Relaxed structures: ScSbSe2Te

One point defect at a time was put into ScSbSe2Te: Te-on-Se antisite (next to 6 Sb); Se-on-Te antisite (next to 3 Sb). The perfect cell has 30 atoms. Its lattice was held, and the atoms relaxed.

ScSbSe2Te (R3m), relaxed in PBE+D3(BJ) (VASP):
{"group": "R3m", "cell": {"a": 3.978, "c": 57.668}, "sites": [["Sb", "3a", 0, 0, 0.3024], ["Sb", "3a", 0, 0, 0.7008], ["Sc", "3a", 0, 0, 0.198], ["Sc", "3a", 0, 0, 0.8063], ["Se", "3a", 0, 0, 0.0015], ["Se", "3a", 0, 0, 0.1171], ["Se", "3a", 0, 0, 0.5024], ["Se", "3a", 0, 0, 0.6085], ["Te", "3a", 0, 0, 0.3993], ["Te", "3a", 0, 0, 0.8931]]}

A neutral Te-on-Se antisite (next to 6 Sb) in ScSbSe2Te (R3m), 30-atom cell, relaxed in PBE+D3(BJ) (VASP):
30
Lattice="5.9671 -3.4451 0 5.9671 3.4451 0 -1.989 1.1484 19.2227" pbc="T T T"
Te 0.001 0 0.098
Se 3.978 0 0.065
Se 7.957 0 0.065
Sb 3.934 -2.271 2.04
Sb 5.968 1.097 2.04
Sb 2.034 1.174 2.04
Te 5.968 -1.196 3.873
Te 1.949 -1.125 3.872
Te 4.02 2.32 3.873
Se -0.001 0 6.773
Se 3.977 0 6.755
Se 7.956 0 6.755
Sc 3.974 -2.294 8.064
Sc 5.966 1.145 8.065
Sc 1.992 1.151 8.065
Se 1.989 -1.148 9.748
Se 5.966 -1.148 9.748
Se 3.977 2.297 9.748
Sc 0.002 -0.001 11.406
Sc 3.978 0.002 11.406
Sc 7.954 -0.001 11.406
Te 3.978 -2.297 13.036
Te 1.988 1.148 13.047
Te 5.967 1.149 13.047
Se 2.029 -1.171 15.801
Se 5.928 -1.171 15.801
Se 3.978 2.342 15.801
Sb 0.047 -0.027 17.366
Sb 7.91 -0.027 17.366
Sb 3.979 0.054 17.366

A neutral Se-on-Te antisite (next to 3 Sb) in ScSbSe2Te (R3m), 30-atom cell, relaxed in PBE+D3(BJ) (VASP):
30
Lattice="5.9671 -3.4451 0 5.9671 3.4451 0 -1.989 1.1484 19.2227" pbc="T T T"
Se 0.014 0.007 0.116
Se 3.979 -0.016 0.116
Se 7.943 0.008 0.12
Sb 9.946 1.119 2.005
Sb 2.015 1.162 2.005
Sb 5.943 1.162 2.005
Se 3.978 2.297 3.595
Te 5.969 -1.148 3.838
Te 7.957 2.295 3.838
Se 3.978 0.004 6.732
Se 7.959 -0.002 6.732
Se 5.963 3.444 6.732
Sc 3.978 -2.294 8.03
Sc 1.987 1.148 8.03
Sc 5.968 1.148 8.03
Se 1.989 -1.148 9.734
Se 5.967 -1.148 9.734
Se 3.978 2.297 9.733
Sc 3.978 0.001 11.405
Sc 7.957 0 11.405
Sc 5.966 3.445 11.405
Te 3.978 -2.296 13.045
Te 1.988 1.148 13.045
Te 5.967 1.148 13.045
Se 5.972 -1.147 15.89
Se 3.973 2.3 15.89
Se 7.957 2.292 15.89
Sb 0 0 17.465
Sb 3.978 0 17.465
Sb 7.956 0 17.466
